Relaxed structures: La3TiPd12

In La3TiPd12, one La atom in 6 (site 1 of 2) was replaced by Sr or Hf. All runs used one cell of 32 atoms, in which the atoms and the lattice relaxed.

La3TiPd12 (P4/mmm), relaxed in GAM (VASP):
{"group": "P4/mmm", "cell": {"a": 4.222, "c": 16.72}, "sites": [["La", "1a", 0, 0, 0], ["La", "2g", 0, 0, 0.2593], ["Pd", "1c", 0.5, 0.5, 0], ["Pd", "1d", 0.5, 0.5, 0.5], ["Pd", "2h", 0.5, 0.5, 0.2612], ["Pd", "4i", 0, 0.5, 0.1303], ["Pd", "4i", 0, 0.5, 0.391], ["Ti", "1b", 0, 0, 0.5]]}

La3TiPd12 (P4/mmm), relaxed in r2SCAN+SOC (our DFT code):
{"group": "P4/mmm", "cell": {"a": 4.134, "c": 16.447}, "sites": [["La", "1a", 0, 0, 0], ["La", "2g", 0, 0, 0.2583], ["Pd", "1c", 0.5, 0.5, 0], ["Pd", "1d", 0.5, 0.5, 0.5], ["Pd", "2h", 0.5, 0.5, 0.261], ["Pd", "4i", 0, 0.5, 0.1301], ["Pd", "4i", 0, 0.5, 0.3922], ["Ti", "1b", 0, 0, 0.5]]}

Sr substituting for La (site 1 of 2) in La3TiPd12 (P4/mmm), 1 in 6, relaxed in r2SCAN (our DFT code):
{"group": "I4/mmm", "cell": {"a": 5.84, "c": 32.955}, "sites": [["La", "2b", 0, 0, 0.5], ["La", "4e", 0, 0, 0.1284], ["La", "4e", 0, 0, 0.3709], ["Pd", "4c", 0, 0.5, 0], ["Pd", "4d", 0, 0.5, 0.25], ["Pd", "8g", 0, 0.5, 0.131], ["Pd", "16m", 0.2488, 0.2488, 0.4343], ["Pd", "16m", 0.2496, 0.2496, 0.1962], ["Sr", "2a", 0, 0, 0], ["Ti", "4e", 0, 0, 0.25]]}

Sr substituting for La (site 1 of 2) in La3TiPd12 (P4/mmm), 1 in 6, relaxed in PBEsol (our DFT code):
{"group": "I4/mmm", "cell": {"a": 5.776, "c": 32.621}, "sites": [["La", "2b", 0, 0, 0.5], ["La", "4e", 0, 0, 0.1282], ["La", "4e", 0, 0, 0.3713], ["Pd", "4c", 0, 0.5, 0], ["Pd", "4d", 0, 0.5, 0.25], ["Pd", "8g", 0, 0.5, 0.1308], ["Pd", "16m", 0.2488, 0.2488, 0.4345], ["Pd", "16m", 0.2497, 0.2497, 0.1956], ["Sr", "2a", 0, 0, 0], ["Ti", "4e", 0, 0, 0.25]]}

Sr substituting for La (site 1 of 2) in La3TiPd12 (P4/mmm), 1 in 6, relaxed in GAM (VASP):
{"group": "I4/mmm", "cell": {"a": 5.971, "c": 33.508}, "sites": [["La", "2b", 0, 0, 0.5], ["La", "4e", 0, 0, 0.1294], ["La", "4e", 0, 0, 0.3704], ["Pd", "4c", 0, 0.5, 0], ["Pd", "4d", 0, 0.5, 0.25], ["Pd", "8g", 0, 0.5, 0.1312], ["Pd", "16m", 0.2487, 0.2487, 0.434], ["Pd", "16m", 0.2498, 0.2498, 0.1957], ["Sr", "2a", 0, 0, 0], ["Ti", "4e", 0, 0, 0.25]]}

Sr substituting for La (site 1 of 2) in La3TiPd12 (P4/mmm), 1 in 6, relaxed in r2SCAN+SOC (our DFT code):
{"group": "I4/mmm", "cell": {"a": 5.84, "c": 32.95}, "sites": [["La", "2b", 0, 0, 0.5], ["La", "4e", 0, 0, 0.1284], ["La", "4e", 0, 0, 0.3709], ["Pd", "4c", 0, 0.5, 0], ["Pd", "4d", 0, 0.5, 0.25], ["Pd", "8g", 0, 0.5, 0.1311], ["Pd", "16m", 0.2488, 0.2488, 0.4343], ["Pd", "16m", 0.2496, 0.2496, 0.1962], ["Sr", "2a", 0, 0, 0], ["Ti", "4e", 0, 0, 0.25]]}

Hf substituting for La (site 1 of 2) in La3TiPd12 (P4/mmm), 1 in 6, relaxed in r2SCAN (our DFT code):
{"group": "I4/mmm", "cell": {"a": 5.81, "c": 32.628}, "sites": [["Hf", "2a", 0, 0, 0], ["La", "2b", 0, 0, 0.5], ["La", "4e", 0, 0, 0.1282], ["La", "4e", 0, 0, 0.3729], ["Pd", "4c", 0, 0.5, 0], ["Pd", "4d", 0, 0.5, 0.25], ["Pd", "8g", 0, 0.5, 0.1281], ["Pd", "16m", 0.2427, 0.2427, 0.0615], ["Pd", "16m", 0.2492, 0.2492, 0.3049], ["Ti", "4e", 0, 0, 0.2499]]}

Hf substituting for La (site 1 of 2) in La3TiPd12 (P4/mmm), 1 in 6, relaxed in PBEsol (our DFT code):
{"group": "I4/mmm", "cell": {"a": 5.75, "c": 32.325}, "sites": [["Hf", "2a", 0, 0, 0], ["La", "2b", 0, 0, 0.5], ["La", "4e", 0, 0, 0.128], ["La", "4e", 0, 0, 0.373], ["Pd", "4c", 0, 0.5, 0], ["Pd", "4d", 0, 0.5, 0.25], ["Pd", "8g", 0, 0.5, 0.128], ["Pd", "16m", 0.2437, 0.2437, 0.0618], ["Pd", "16m", 0.2493, 0.2493, 0.3054], ["Ti", "4e", 0, 0, 0.2499]]}

Hf substituting for La (site 1 of 2) in La3TiPd12 (P4/mmm), 1 in 6, relaxed in GAM (VASP):
{"group": "I4/mmm", "cell": {"a": 5.928, "c": 33.148}, "sites": [["Hf", "2a", 0, 0, 0], ["La", "2b", 0, 0, 0.5], ["La", "4e", 0, 0, 0.1282], ["La", "4e", 0, 0, 0.3725], ["Pd", "4c", 0, 0.5, 0], ["Pd", "4d", 0, 0.5, 0.25], ["Pd", "8g", 0, 0.5, 0.1282], ["Pd", "16m", 0.2437, 0.2437, 0.0619], ["Pd", "16m", 0.2495, 0.2495, 0.3056], ["Ti", "4e", 0, 0, 0.25]]}

Hf substituting for La (site 1 of 2) in La3TiPd12 (P4/mmm), 1 in 6, relaxed in r2SCAN+SOC (our DFT code):
{"group": "I4/mmm", "cell": {"a": 5.81, "c": 32.621}, "sites": [["Hf", "2a", 0, 0, 0], ["La", "2b", 0, 0, 0.5], ["La", "4e", 0, 0, 0.1282], ["La", "4e", 0, 0, 0.3729], ["Pd", "4c", 0, 0.5, 0], ["Pd", "4d", 0, 0.5, 0.25], ["Pd", "8g", 0, 0.5, 0.1281], ["Pd", "16m", 0.2426, 0.2426, 0.0615], ["Pd", "16m", 0.2492, 0.2492, 0.3049], ["Ti", "4e", 0, 0, 0.25]]}
